Relaxed structures: Sr2IrO4

Hydrostatic pressure was applied to Sr2IrO4. The atoms and the lattice relaxed at each pressure.

Sr2IrO4 (I4/mmm), unstable to distortion according to a learned potential, relaxed in PBE (VASP):
{"group": "I4/mmm", "cell": {"a": 3.955, "c": 12.757}, "sites": [["Ir", "2a", 0, 0, 0], ["O", "4c", 0, 0.5, 0], ["O", "4e", 0, 0, 0.163], ["Sr", "4e", 0, 0, 0.3538]]}

Sr2IrO4 (I4/mmm), at 1.5 GPa, relaxed in PBE (VASP):
{"group": "I4/mmm", "cell": {"a": 3.942, "c": 12.703}, "sites": [["Ir", "2a", 0, 0, 0], ["O", "4c", 0, 0.5, 0], ["O", "4e", 0, 0, 0.1633], ["Sr", "4e", 0, 0, 0.3538]]}

Sr2IrO4 (I4/mmm), at 1.5 GPa, relaxed in r2SCAN (VASP):
{"group": "I4/mmm", "cell": {"a": 3.916, "c": 12.629}, "sites": [["Ir", "2a", 0, 0, 0], ["O", "4c", 0, 0.5, 0], ["O", "4e", 0, 0, 0.1632], ["Sr", "4e", 0, 0, 0.3543]]}

Sr2IrO4 (I4/mmm), at 1.5 GPa, relaxed in LDA (SIESTA):
{"group": "I4/mmm", "cell": {"a": 3.855, "c": 12.427}, "sites": [["Ir", "2a", 0, 0, 0], ["O", "4c", 0, 0.5, 0], ["O", "4e", 0, 0, 0.1631], ["Sr", "4e", 0, 0, 0.3536]]}

Sr2IrO4 (I4/mmm), at 3 GPa, relaxed in PBE (VASP):
{"group": "I4/mmm", "cell": {"a": 3.93, "c": 12.652}, "sites": [["Ir", "2a", 0, 0, 0], ["O", "4c", 0, 0.5, 0], ["O", "4e", 0, 0, 0.1636], ["Sr", "4e", 0, 0, 0.3537]]}

Sr2IrO4 (I4/mmm), at 3 GPa, relaxed in r2SCAN (VASP):
{"group": "I4/mmm", "cell": {"a": 3.905, "c": 12.583}, "sites": [["Ir", "2a", 0, 0, 0], ["O", "4c", 0, 0.5, 0], ["O", "4e", 0, 0, 0.1635], ["Sr", "4e", 0, 0, 0.3542]]}

Sr2IrO4 (I4/mmm), at 3 GPa, relaxed in LDA (SIESTA):
{"group": "I4/mmm", "cell": {"a": 3.844, "c": 12.386}, "sites": [["Ir", "2a", 0, 0, 0], ["O", "4c", 0, 0.5, 0], ["O", "4e", 0, 0, 0.1634], ["Sr", "4e", 0, 0, 0.3535]]}

Sr2IrO4 (I4/mmm), at 4.5 GPa, relaxed in PBE (VASP):
{"group": "I4/mmm", "cell": {"a": 3.918, "c": 12.605}, "sites": [["Ir", "2a", 0, 0, 0], ["O", "4c", 0, 0.5, 0], ["O", "4e", 0, 0, 0.1639], ["Sr", "4e", 0, 0, 0.3537]]}

Sr2IrO4 (I4/mmm), at 4.5 GPa, relaxed in r2SCAN (VASP):
{"group": "I4/mmm", "cell": {"a": 3.894, "c": 12.54}, "sites": [["Ir", "2a", 0, 0, 0], ["O", "4c", 0, 0.5, 0], ["O", "4e", 0, 0, 0.1638], ["Sr", "4e", 0, 0, 0.3542]]}

Sr2IrO4 (I4/mmm), at 4.5 GPa, relaxed in LDA (SIESTA):
{"group": "I4/mmm", "cell": {"a": 3.835, "c": 12.346}, "sites": [["Ir", "2a", 0, 0, 0], ["O", "4c", 0, 0.5, 0], ["O", "4e", 0, 0, 0.1636], ["Sr", "4e", 0, 0, 0.3535]]}
